Relaxed structures: Mo7W

In Mo7W, every W atom was replaced by Ti, Fe or Ag. Each began in the structure of Mo7W, and the atoms and the lattice relaxed within its symmetry.

Mo7W (Im-3m), relaxed in PBE (VASP):
{"group": "Im-3m", "cell": {"a": 6.322}, "sites": [["Mo", "6b", 0, 0, 0.5], ["Mo", "8c", 0.25, 0.25, 0.25], ["W", "2a", 0, 0, 0]]}

Mo7W (Im-3m), relaxed in SCAN (VASP):
{"group": "Im-3m", "cell": {"a": 6.291}, "sites": [["Mo", "6b", 0, 0, 0.5], ["Mo", "8c", 0.25, 0.25, 0.25], ["W", "2a", 0, 0, 0]]}

TiMo7 (Im-3m), relaxed in PBEsol (GPAW):
{"group": "Im-3m", "cell": {"a": 6.25}, "sites": [["Mo", "6b", 0, 0, 0.5], ["Mo", "8c", 0.25, 0.25, 0.25], ["Ti", "2a", 0, 0, 0]]}

TiMo7 (Im-3m), relaxed in PBE (VASP):
{"group": "Im-3m", "cell": {"a": 6.313}, "sites": [["Mo", "6b", 0, 0, 0.5], ["Mo", "8c", 0.25, 0.25, 0.25], ["Ti", "2a", 0, 0, 0]]}

FeMo7 (Im-3m), spin-polarized, relaxed in PBE (VASP):
{"group": "Im-3m", "cell": {"a": 6.255}, "sites": [["Fe", "2a", 0, 0, 0], ["Mo", "6b", 0, 0, 0.5], ["Mo", "8c", 0.25, 0.25, 0.25]]}

AgMo7 (Im-3m), relaxed in PBE (VASP):
{"group": "Im-3m", "cell": {"a": 6.341}, "sites": [["Ag", "2a", 0, 0, 0], ["Mo", "6b", 0, 0, 0.5], ["Mo", "8c", 0.25, 0.25, 0.25]]}

AgMo7 (Im-3m), relaxed in SCAN (VASP):
{"group": "Im-3m", "cell": {"a": 6.307}, "sites": [["Ag", "2a", 0, 0, 0], ["Mo", "6b", 0, 0, 0.5], ["Mo", "8c", 0.25, 0.25, 0.25]]}
